Relaxed structures: SiC

In SiC, one C atom in 20 (site 2 of 5) was replaced by B, N or P. All runs used one cell of 40 atoms, in which the atoms and the lattice relaxed.

B substituting for C (site 2 of 5) in SiC (P3m1), 1 in 20, relaxed in PBEsol (VASP):
{"group": "P3m1", "cell": {"a": 6.172, "c": 12.687}, "sites": [["B", "1a", 0, 0, 0.6531], ["C", "1b", "1/3", "2/3", 0.2479], ["C", "1b", "1/3", "2/3", 0.8501], ["C", "1c", "2/3", "1/3", 0.0521], ["C", "1c", "2/3", "1/3", 0.4501], ["C", "3d", 0.1666, 0.3332, 0.0498], ["C", "3d", 0.1682, 0.3364, 0.4479], ["C", "3d", 0.3331, 0.1665, 0.2499], ["C", "3d", 0.3367, 0.1684, 0.8529], ["C", "3d", 0.5005, 0.0009, 0.6504], ["Si", "1a", 0, 0, 0.8054], ["Si", "1b", "1/3", "2/3", 0.3963], ["Si", "1b", "1/3", "2/3", 0], ["Si", "1c", "2/3", "1/3", 0.2006], ["Si", "1c", "2/3", "1/3", 0.5996], ["Si", "3d", 0.1665, 0.3331, 0.1992], ["Si", "3d", 0.1699, 0.3399, 0.5968], ["Si", "3d", 0.3334, 0.1667, 0.3993], ["Si", "3d", 0.3352, 0.1676, 0.0012], ["Si", "3d", 0.5003, 0.0005, 0.8009]]}

N substituting for C (site 2 of 5) in SiC (P3m1), 1 in 20, relaxed in PBEsol (VASP):
{"group": "P3m1", "cell": {"a": 6.152, "c": 12.561}, "sites": [["C", "1b", "1/3", "2/3", 0.2513], ["C", "1b", "1/3", "2/3", 0.8495], ["C", "1c", "2/3", "1/3", 0.048], ["C", "1c", "2/3", "1/3", 0.4507], ["C", "3d", 0.1654, 0.3308, 0.4514], ["C", "3d", 0.1668, 0.3335, 0.0494], ["C", "3d", 0.332, 0.166, 0.8483], ["C", "3d", 0.3335, 0.1668, 0.2499], ["C", "3d", 0.5006, 0.0012, 0.6505], ["N", "1a", 0, 0, 0.65], ["Si", "1a", 0, 0, 0.8012], ["Si", "1b", "1/3", "2/3", 0.4027], ["Si", "1b", "1/3", "2/3", 0.9996], ["Si", "1c", "2/3", "1/3", 0.1993], ["Si", "1c", "2/3", "1/3", 0.6006], ["Si", "3d", 0.1668, 0.3336, 0.2001], ["Si", "3d", 0.1701, 0.3403, 0.5997], ["Si", "3d", 0.3321, 0.166, 0.9992], ["Si", "3d", 0.3337, 0.1668, 0.4004], ["Si", "3d", 0.5, 0.0001, 0.8002]]}

P substituting for C (site 2 of 5) in SiC (P3m1), 1 in 20, relaxed in PBEsol (VASP):
{"group": "P3m1", "cell": {"a": 6.218, "c": 12.723}, "sites": [["C", "1b", "1/3", "2/3", 0.2467], ["C", "1b", "1/3", "2/3", 0.8502], ["C", "1c", "2/3", "1/3", 0.0526], ["C", "1c", "2/3", "1/3", 0.4502], ["C", "3d", 0.1667, 0.3335, 0.0499], ["C", "3d", 0.1681, 0.3363, 0.4454], ["C", "3d", 0.3334, 0.1667, 0.2495], ["C", "3d", 0.3384, 0.1692, 0.854], ["C", "3d", 0.502, 0.0039, 0.6512], ["P", "1a", 0, 0, 0.6496], ["Si", "1a", 0, 0, 0.8206], ["Si", "1b", "1/3", "2/3", 0.0003], ["Si", "1b", "1/3", "2/3", 0.3947], ["Si", "1c", "2/3", "1/3", 0.2011], ["Si", "1c", "2/3", "1/3", 0.6003], ["Si", "3d", 0.1666, 0.3331, 0.1995], ["Si", "3d", 0.1878, 0.3755, 0.5918], ["Si", "3d", 0.3334, 0.1667, 0.3991], ["Si", "3d", 0.3359, 0.168, 0.0029], ["Si", "3d", 0.5002, 0.0004, 0.8011]]}
